Relaxed structures: K2SnAs2

In K2SnAs2, one Sn atom in 6 was replaced by Sb or Bi. All runs used one cell of 30 atoms, in which the atoms and the lattice relaxed.

K2SnAs2 (C2/c), relaxed in r2SCAN (VASP):
{"group": "C2/c", "cell": {"a": 10.033, "b": 13.519, "c": 6.926, "beta": 133.65}, "sites": [["As", "8f", 0.188, 0.3929, 0.688], ["K", "8f", 0.1586, 0.1436, 0.6586], ["Sn", "4e", 0, 0.5, 0.75]]}

K2SnAs2 (started in C2/c), relaxed in PBEsol (VASP) (doubtful: it relaxed to a cell whose proportions differ from the given one's by over 8%):
{"group": "Ibam", "cell": {"a": 7.205, "b": 13.389, "c": 6.908}, "sites": [["As", "8j", 0.1894, 0.3917, 0], ["K", "8j", 0.1585, 0.1432, 0], ["Sn", "4b", 0, 0.5, 0.25]]}

Sb substituting for Sn in K2SnAs2 (C2/c), 1 in 6, spin-polarized, relaxed in r2SCAN (VASP):
{"group": "C2", "cell": {"a": 10.044, "b": 13.542, "c": 15.687, "beta": 106.15}, "sites": [["As", "4c", 0.0414, 0.8583, 0.6505], ["As", "4c", 0.0436, 0.1444, 0.1457], ["As", "4c", 0.1228, 0.3559, 0.6864], ["As", "4c", 0.1249, 0.644, 0.1858], ["As", "4c", 0.2079, 0.3584, 0.9784], ["As", "4c", 0.2124, 0.639, 0.4762], ["K", "4c", 0.0205, 0.1056, 0.6373], ["K", "4c", 0.024, 0.895, 0.1345], ["K", "4c", 0.1427, 0.6049, 0.698], ["K", "4c", 0.1447, 0.3952, 0.1963], ["K", "4c", 0.1897, 0.6076, 0.9703], ["K", "4c", 0.1897, 0.3917, 0.4703], ["Sb", "2b", 0, 0.7489, 0.5], ["Sn", "2a", 0, 0.2515, 0], ["Sn", "4c", 0.1651, 0.2506, 0.8331], ["Sn", "4c", 0.1673, 0.7494, 0.3319]]}

Sb substituting for Sn in K2SnAs2 (C2/c), 1 in 6, spin-polarized, relaxed in PBEsol (VASP) (doubtful: it relaxed to a cell whose proportions differ from the given one's by over 8%):
{"group": "C2", "cell": {"a": 9.994, "b": 13.411, "c": 15.623, "beta": 106.31}, "sites": [["As", "4c", 0.0421, 0.8597, 0.6501], ["As", "4c", 0.0441, 0.1429, 0.1461], ["As", "4c", 0.1225, 0.3572, 0.6859], ["As", "4c", 0.1241, 0.6424, 0.1857], ["As", "4c", 0.2087, 0.3597, 0.9786], ["As", "4c", 0.2124, 0.6379, 0.477], ["K", "4c", 0.0204, 0.1065, 0.6368], ["K", "4c", 0.0234, 0.8941, 0.1344], ["K", "4c", 0.1434, 0.6055, 0.6984], ["K", "4c", 0.1451, 0.3942, 0.1967], ["K", "4c", 0.1887, 0.3912, 0.4702], ["K", "4c", 0.1894, 0.6083, 0.9701], ["Sb", "2b", 0, 0.7491, 0.5], ["Sn", "2a", 0, 0.2515, 0], ["Sn", "4c", 0.1652, 0.2505, 0.833], ["Sn", "4c", 0.167, 0.7494, 0.3321]]}

Bi substituting for Sn in K2SnAs2 (C2/c), 1 in 6, spin-polarized, relaxed in r2SCAN (VASP):
{"group": "C2", "cell": {"a": 10.086, "b": 13.539, "c": 15.776, "beta": 106.33}, "sites": [["As", "4c", 0.0405, 0.8581, 0.6553], ["As", "4c", 0.0432, 0.1447, 0.1448], ["As", "4c", 0.122, 0.3562, 0.6876], ["As", "4c", 0.126, 0.6447, 0.184], ["As", "4c", 0.2069, 0.3591, 0.9783], ["As", "4c", 0.2193, 0.637, 0.473], ["Bi", "2b", 0, 0.747, 0.5], ["K", "4c", 0.02, 0.1053, 0.6383], ["K", "4c", 0.0235, 0.8949, 0.1337], ["K", "4c", 0.1413, 0.6049, 0.7037], ["K", "4c", 0.1447, 0.3958, 0.1955], ["K", "4c", 0.1869, 0.3909, 0.4714], ["K", "4c", 0.1896, 0.6083, 0.9718], ["Sn", "2a", 0, 0.252, 0], ["Sn", "4c", 0.1641, 0.2513, 0.8338], ["Sn", "4c", 0.1689, 0.7492, 0.3302]]}

Bi substituting for Sn in K2SnAs2 (C2/c), 1 in 6, spin-polarized, relaxed in PBEsol (VASP) (doubtful: it relaxed to a cell whose proportions differ from the given one's by over 8%):
{"group": "C2", "cell": {"a": 10.036, "b": 13.394, "c": 15.712, "beta": 106.44}, "sites": [["As", "4c", 0.042, 0.8593, 0.6554], ["As", "4c", 0.0434, 0.1432, 0.1451], ["As", "4c", 0.1217, 0.3575, 0.687], ["As", "4c", 0.1248, 0.6433, 0.1837], ["As", "4c", 0.2076, 0.3605, 0.9785], ["As", "4c", 0.2197, 0.636, 0.4736], ["Bi", "2b", 0, 0.7472, 0.5], ["K", "4c", 0.0199, 0.1061, 0.6375], ["K", "4c", 0.0223, 0.894, 0.1337], ["K", "4c", 0.1425, 0.6056, 0.7044], ["K", "4c", 0.1448, 0.3949, 0.196], ["K", "4c", 0.1857, 0.3903, 0.4712], ["K", "4c", 0.1892, 0.6091, 0.9719], ["Sn", "2a", 0, 0.252, 0], ["Sn", "4c", 0.1644, 0.2513, 0.8337], ["Sn", "4c", 0.1682, 0.7492, 0.3304]]}
